Orthorhombic Li2CoGaF7 from first principles

The starting structure is that of Na2NiGaF7 (Imma), with Ni replaced by Co, and Na replaced by Li.

VASP relaxed the atoms and the lattice in PBE+U, with PBE PAW potentials (Li_sv, F, Co, Ga_d), a 520 eV cutoff, Gaussian smearing of 0.05 eV, U = 3.32 eV on Co d and 4×4×4 k-points along the computed cell's own vectors. r2SCAN was run once at that geometry, with no U, from the same starting spins. The spins are collinear and spin–orbit coupling is left out, so no moment has an orbital part. An atom's moment is the part within a sphere round it, so the atoms' moments needn't add up to the cell's. In a test, such moments on V to Ni lay typically 0.2 to 0.4 μB from measured ordered moments. In a test, a search of spin orders like the one below ended with antiparallel spins for three in four known antiferromagnets, and with parallel ones for seven in eight ferromagnets.

Computing times, on virtual CPUs of a shared Intel Xeon server
Method | k-points | Work | Runs | Total CPU time
PBE+U (VASP) | 4×4×4 | 1 cell of 22 atoms, relaxed | 3 | 2.4 h
r2SCAN (VASP) | 4×4×4 | 1 cell of 22 atoms, fixed geometry | 1 | 85 min
A total includes any relaxation, mostly from another method's geometry, and further runs for band edges, spin states, other properties or references, whose cells and meshes can differ.

A machine-learned potential finds that the relaxed structure, once disturbed, distorts and gains about 59 meV per atom or more. The PBE+U formation energy is against the pure elements, each relaxed by the same method but with no U on Co. It includes the fitted corrections of Wang et al. (2021) that the Materials Project uses: −0.462 eV for each F and −1.638 eV for each Co. In a test on known compounds, such values lay typically 0.05 eV per atom from measured enthalpies, and over 0.18 in one case of ten. It doesn't show whether the crystal is stable against other compounds.

The crystal is orthorhombic, Imma (No. 74), with a = 7.333 Å, b = 10.342 Å, c = 6.999 Å. These and the sites are of the conventional cell, and the computed one has 22 atoms.

Element | Site | Position | Spin moment in PBE+U (μB) | Spin moment in r2SCAN (μB)
Li | 4c | 1/4, 1/4, 1/4 | 0.00 | 0.00
Li | 4a | 0, 0, 0 | 0.00 | 0.00
F | 4e | 0, 3/4, 0.1408 | 0.06 | 0.08
F | 8h | 0, 0.0636, 0.2406 | 0.00 | 0.00
F | 16j | 0.1946, 0.1232, 0.5322 | 0.02 | 0.03
Co | 4d | 1/4, 1/4, 3/4 | 2.79 | 2.77
Ga | 4b | 0, 0, 1/2 | 0.01 | 0.01

Net spin moment of the 22-atom cell: PBE+U gives 6.00 μB, r2SCAN gives 6.00 μB
Formation energy: PBE+U gives −2.815 eV/atom
Volume: PBE+U gives 12.06 Å³ per atom

In PBE+U the state given has parallel spins, and a gap at the computed k-points. Its spins started with sizes of 4 μB on Co. The crystal was first relaxed from a start with parallel spins, and one other pattern of signs was then tried at that geometry. The first state is the one given. The other had antiparallel spins that cancel, and lay 74 meV per atom of Co above it. An order that wasn't tried may lie lower. The relaxation kept the symmetry of the atoms and their starting spins. Any distortions of under 0.02 Å were then averaged out.